Relaxed structures: Pb4S2SeTe

One point defect at a time was put into Pb4S2SeTe: S-on-Se antisite; Pb-on-Te antisite. The perfect cell has 32 atoms. Its lattice was held, and the atoms relaxed.

Pb4S2SeTe (R-3m), relaxed in r2SCAN:
{"group": "R-3m", "cell": {"a": 4.359, "c": 42.653}, "sites": [["Pb", "6c", 0, 0, 0.1247], ["Pb", "6c", 0, 0, 0.3805], ["S", "6c", 0, 0, 0.2475], ["Se", "3b", 0, 0, 0.5], ["Te", "3a", 0, 0, 0]]}

Pb4S2SeTe (R-3m), relaxed in PBEsol:
{"group": "R-3m", "cell": {"a": 4.303, "c": 42.122}, "sites": [["Pb", "6c", 0, 0, 0.1246], ["Pb", "6c", 0, 0, 0.3807], ["S", "6c", 0, 0, 0.2475], ["Se", "3b", 0, 0, 0.5], ["Te", "3a", 0, 0, 0]]}

A neutral S-on-Se antisite in Pb4S2SeTe (R-3m), 32-atom cell, relaxed in r2SCAN:
{"group": "R-3m", "cell": {"a": 8.719, "c": 42.653}, "sites": [["Pb", "6c", 0, 0, 0.1247], ["Pb", "6c", 0, 0, 0.3805], ["Pb", "18h", 0.001, 0.5005, 0.3808], ["Pb", "18h", 0.0051, 0.5025, 0.1255], ["S", "3b", 0, 0, 0.5], ["S", "6c", 0, 0, 0.2466], ["S", "18h", 0.0005, 0.5003, 0.2474], ["Se", "9d", 0, 0.5, 0.5], ["Te", "3a", 0, 0, 0], ["Te", "9e", 0, 0.5, 0]]}

A neutral S-on-Se antisite in Pb4S2SeTe (R-3m), 32-atom cell, relaxed in PBEsol:
{"group": "R-3m", "cell": {"a": 8.606, "c": 42.122}, "sites": [["Pb", "6c", 0, 0, 0.1194], ["Pb", "6c", 0, 0, 0.3754], ["Pb", "18h", 0.0012, 0.5006, 0.8809], ["Pb", "18h", 0.0053, 0.5027, 0.6255], ["S", "3a", 0, 0, 0], ["S", "6c", 0, 0, 0.2536], ["S", "18h", 0.0004, 0.5002, 0.7474], ["Se", "9e", 0, 0.5, 0], ["Te", "3b", 0, 0, 0.5], ["Te", "9d", 0, 0.5, 0.5]]}

A neutral Pb-on-Te antisite in Pb4S2SeTe (R-3m), 32-atom cell, relaxed in r2SCAN:
{"group": "R-3m", "cell": {"a": 8.719, "c": 42.653}, "sites": [["Pb", "3a", 0, 0, 0], ["Pb", "6c", 0, 0, 0.1253], ["Pb", "6c", 0, 0, 0.3798], ["Pb", "18h", 0.0002, 0.5001, 0.8751], ["Pb", "18h", 0.0045, 0.5022, 0.6176], ["S", "6c", 0, 0, 0.2473], ["S", "18h", 0.002, 0.501, 0.2467], ["Se", "3b", 0, 0, 0.5], ["Se", "9d", 0, 0.5, 0.5], ["Te", "9e", 0, 0.5, 0]]}

A neutral Pb-on-Te antisite in Pb4S2SeTe (R-3m), 32-atom cell, relaxed in PBEsol:
{"group": "R-3m", "cell": {"a": 8.606, "c": 42.122}, "sites": [["Pb", "3a", 0, 0, 0], ["Pb", "6c", 0, 0, 0.1251], ["Pb", "6c", 0, 0, 0.3802], ["Pb", "18h", 0.0004, 0.5002, 0.8751], ["Pb", "18h", 0.0037, 0.5018, 0.6174], ["S", "6c", 0, 0, 0.2474], ["S", "18h", 0.0026, 0.5013, 0.2467], ["Se", "3b", 0, 0, 0.5], ["Se", "9d", 0, 0.5, 0.5], ["Te", "9e", 0, 0.5, 0]]}
